Relaxed structures: FeS2

In FeS2, every Fe atom was replaced by Ru or Os. Each began in the structure of FeS2, and the atoms and the lattice relaxed within its symmetry.

FeS2 (Pa-3), relaxed in BLYP (SIESTA):
{"group": "Pa-3", "cell": {"a": 5.54}, "sites": [["Fe", "4a", 0, 0, 0], ["S", "8c", 0.1183, 0.6183, 0.8817]]}

OsS2 (Pa-3), relaxed in BLYP (SIESTA):
{"group": "Pa-3", "cell": {"a": 5.792}, "sites": [["Os", "4a", 0, 0, 0], ["S", "8c", 0.1185, 0.6185, 0.8815]]}

RuS2 (Pa-3), held on the lattice of FeS2, relaxed in PBEsol (VASP):
{"group": "Pa-3", "cell": {"a": 5.328}, "sites": [["Ru", "4a", 0, 0, 0], ["S", "8c", 0.113, 0.613, 0.887]]}
